Relaxed structures: HfTaZr

In HfTaZr, a fraction x of the Zr atoms was replaced by V. Every composition used one cell of 9 atoms with 3 of these sites, and the atoms and the lattice relaxed.

HfTaZr (P3m1), relaxed in vdW-DF3-opt1 (Quantum ESPRESSO):
{"group": "P3m1", "cell": {"a": 4.824, "c": 3.006}, "sites": [["Hf", "1a", 0, 0, 0.9778], ["Ta", "1b", "1/3", "2/3", 0.5805], ["Zr", "1c", "2/3", "1/3", 0.3905]]}

Hf3Ta3Zr2V (R3), relaxed in vdW-DF3-opt1 (Quantum ESPRESSO):
{"group": "R3", "cell": {"a": 8.25, "c": 8.828}, "sites": [["Hf", "9b", 0.0057, 0.3172, 0.6691], ["Ta", "9b", 0.0215, 0.6702, 0.1345], ["V", "3a", 0, 0, 0.5376], ["Zr", "3a", 0, 0, 0.2286], ["Zr", "3a", 0, 0, 0.8741]]}

Hf3Ta3Zr2V (R3), relaxed in r2SCAN (VASP):
{"group": "R3", "cell": {"a": 8.349, "c": 8.899}, "sites": [["Hf", "9b", 0.0057, 0.3186, 0.3352], ["Ta", "9b", 0.0209, 0.6685, 0.804], ["V", "3a", 0, 0, 0.2037], ["Zr", "3a", 0, 0, 0.5343], ["Zr", "3a", 0, 0, 0.8956]]}

Hf3Ta3ZrV2 (R3), relaxed in r2SCAN (VASP):
{"group": "R3", "cell": {"a": 8.182, "c": 8.807}, "sites": [["Hf", "9b", 0.0254, 0.3482, 0.666], ["Ta", "9b", 0.0017, 0.6506, 0.1344], ["V", "3a", 0, 0, 0.563], ["V", "3a", 0, 0, 0.8517], ["Zr", "3a", 0, 0, 0.2353]]}

HfTaV (P3m1), spin-polarized, relaxed in PBEsol (VASP):
{"group": "P3m1", "cell": {"a": 4.528, "c": 2.932}, "sites": [["Hf", "1a", 0, 0, 0.0054], ["Ta", "1b", "1/3", "2/3", 0.5886], ["V", "1c", "2/3", "1/3", 0.3549]]}

HfTaV (P3m1), spin-polarized, relaxed in r2SCAN (VASP) (doubtful):
{"group": "P3m1", "cell": {"a": 4.601, "c": 3.009}, "sites": [["Hf", "1a", 0, 0, 0.0145], ["Ta", "1b", "1/3", "2/3", 0.5887], ["V", "1c", "2/3", "1/3", 0.3457]]}
